Relaxed structures: ScMo5

In ScMo5, a fraction x of the Sc atoms was replaced by La. Every composition used one cell of 12 atoms with 2 of these sites, and the atoms and the lattice relaxed.

ScMo5 (P4/mmm), relaxed in SOGGA (VASP):
{"group": "P4/mmm", "cell": {"a": 3.133, "c": 9.744}, "sites": [["Mo", "1d", 0.5, 0.5, 0.5], ["Mo", "2g", 0, 0, 0.3377], ["Mo", "2h", 0.5, 0.5, 0.1864], ["Sc", "1a", 0, 0, 0]]}

ScMo5 (P4/mmm), relaxed in r2SCAN+D3(BJ)-ATM (our DFT code):
{"group": "P4/mmm", "cell": {"a": 3.154, "c": 9.818}, "sites": [["Mo", "1d", 0.5, 0.5, 0.5], ["Mo", "2g", 0, 0, 0.3378], ["Mo", "2h", 0.5, 0.5, 0.1874], ["Sc", "1a", 0, 0, 0]]}

ScMo5 (P4/mmm), relaxed in HSE03 (our DFT code):
{"group": "P4/mmm", "cell": {"a": 3.148, "c": 9.855}, "sites": [["Mo", "1d", 0.5, 0.5, 0.5], ["Mo", "2g", 0, 0, 0.3386], ["Mo", "2h", 0.5, 0.5, 0.1902], ["Sc", "1a", 0, 0, 0]]}

LaScMo10 (I4/mmm), relaxed in PBEsol (our DFT code):
{"group": "I4/mmm", "cell": {"a": 4.463, "c": 19.952}, "sites": [["La", "2a", 0, 0, 0], ["Mo", "4d", 0, 0.5, 0.25], ["Mo", "4e", 0, 0, 0.172], ["Mo", "4e", 0, 0, 0.329], ["Mo", "8g", 0, 0.5, 0.0964], ["Sc", "2b", 0, 0, 0.5]]}

LaScMo10 (I4/mmm), relaxed in SOGGA (VASP):
{"group": "I4/mmm", "cell": {"a": 4.454, "c": 19.881}, "sites": [["La", "2a", 0, 0, 0], ["Mo", "4d", 0, 0.5, 0.25], ["Mo", "4e", 0, 0, 0.1719], ["Mo", "4e", 0, 0, 0.3292], ["Mo", "8g", 0, 0.5, 0.096], ["Sc", "2b", 0, 0, 0.5]]}

LaScMo10 (I4/mmm), relaxed in r2SCAN+D3(BJ)-ATM (our DFT code):
{"group": "I4/mmm", "cell": {"a": 4.485, "c": 20.096}, "sites": [["La", "2a", 0, 0, 0], ["Mo", "4d", 0, 0.5, 0.25], ["Mo", "4e", 0, 0, 0.1721], ["Mo", "4e", 0, 0, 0.3289], ["Mo", "8g", 0, 0.5, 0.0971], ["Sc", "2b", 0, 0, 0.5]]}

LaScMo10 (I4/mmm), relaxed in HSE06 (our DFT code):
{"group": "I4/mmm", "cell": {"a": 4.479, "c": 20.089}, "sites": [["La", "2a", 0, 0, 0], ["Mo", "4d", 0, 0.5, 0.25], ["Mo", "4e", 0, 0, 0.1722], ["Mo", "4e", 0, 0, 0.3286], ["Mo", "8g", 0, 0.5, 0.0981], ["Sc", "2b", 0, 0, 0.5]]}

LaScMo10 (I4/mmm), relaxed in HSE03 (our DFT code):
{"group": "I4/mmm", "cell": {"a": 4.481, "c": 20.12}, "sites": [["La", "2a", 0, 0, 0], ["Mo", "4d", 0, 0.5, 0.25], ["Mo", "4e", 0, 0, 0.1723], ["Mo", "4e", 0, 0, 0.3285], ["Mo", "8g", 0, 0.5, 0.0983], ["Sc", "2b", 0, 0, 0.5]]}

LaMo5 (P4/mmm), relaxed in r2SCAN (our DFT code):
{"group": "P4/mmm", "cell": {"a": 3.18, "c": 10.763}, "sites": [["La", "1a", 0, 0, 0], ["Mo", "1d", 0.5, 0.5, 0.5], ["Mo", "2g", 0, 0, 0.3526], ["Mo", "2h", 0.5, 0.5, 0.2184]]}

LaMo5 (P4/mmm), relaxed in SOGGA (VASP):
{"group": "P4/mmm", "cell": {"a": 3.149, "c": 10.539}, "sites": [["La", "1a", 0, 0, 0], ["Mo", "1d", 0.5, 0.5, 0.5], ["Mo", "2g", 0, 0, 0.351], ["Mo", "2h", 0.5, 0.5, 0.2133]]}
